Crystal record: Mg6CuZn (I4/mmm)

The starting structure is a calculated one from the Alexandria database (agm005822217).

r2SCAN: meta-GGA DFT (our DFT code), gave the structure
PBEsol: plane-wave DFT (our DFT code), relaxed for itself
PET-MAD-S 1.6: machine-learned potential, relaxed for itself

Computing times, on virtual CPUs of a shared AMD EPYC server
Method | k-points | One run
r2SCAN (our DFT code) | 9×9×9 | 61 s on 1 CPU
r2SCAN (VASP) | 9×9×9 | not given
PBEsol (our DFT code) | 9×9×9 | 45 s on 1 CPU
r2SCAN (our DFT code, second run) | 9×9×9 | 38 s on 1 CPU
HSE06 (our DFT code) | 9×9×9 | 57 s on 16 CPUs
HISS (our DFT code) | 9×9×9 | 73 s on 16 CPUs
PET-MAD-S 1.6 | n/a | under 1 s on 1 CPU
One run is the wall time to compute the 8-atom cell from scratch, at fixed geometry with those k-points, plus any analysis of its bands, orbitals and charges, which differs between methods.

The density of states is a broadened average over interpolated bands, and can be 20% or more from the value at the Fermi level itself.

Formation energy (eV/atom): r2SCAN gives −0.019, PBEsol gives −0.016, PET-MAD-S 1.6 gives −0.031
Volume per atom (Å³): r2SCAN gives 19.35, PBEsol gives 19.29, PET-MAD-S 1.6 gives 19.36
Bulk modulus (GPa): PBEsol gives 46, PET-MAD-S 1.6 gives 44
Density of states at E_F (states/eV per atom): r2SCAN gives 0.35, PBEsol gives 0.38
Shear modulus (GPa): PBEsol gives 19, PET-MAD-S 1.6 gives 23
Debye temperature from elasticity (K): PBEsol gives 311, PET-MAD-S 1.6 gives 342
Highest phonon at Γ (cm⁻¹): PBEsol gives 258, PET-MAD-S 1.6 gives 259

It has no band gap in r2SCAN. It has none in HSE06 or HISS either.

At 0 K, PBEsol finds no imaginary vibration at the zone centre.

The crystal is tetragonal (I4/mmm). Its primitive cell in extended XYZ format, in Å:
8
Lattice="0 -4.5056 0 -4.5056 0 0 2.2528 2.2528 -7.627" pbc="T T T"
Mg -2.253 -2.253 -3.822
Mg 0 0 -3.805
Mg -2.253 0 -6.031
Mg 0 -2.253 -1.596
Mg 0 -2.253 -6.031
Mg -2.253 0 -1.596
Cu 0 0 0
Zn -2.253 -2.253 0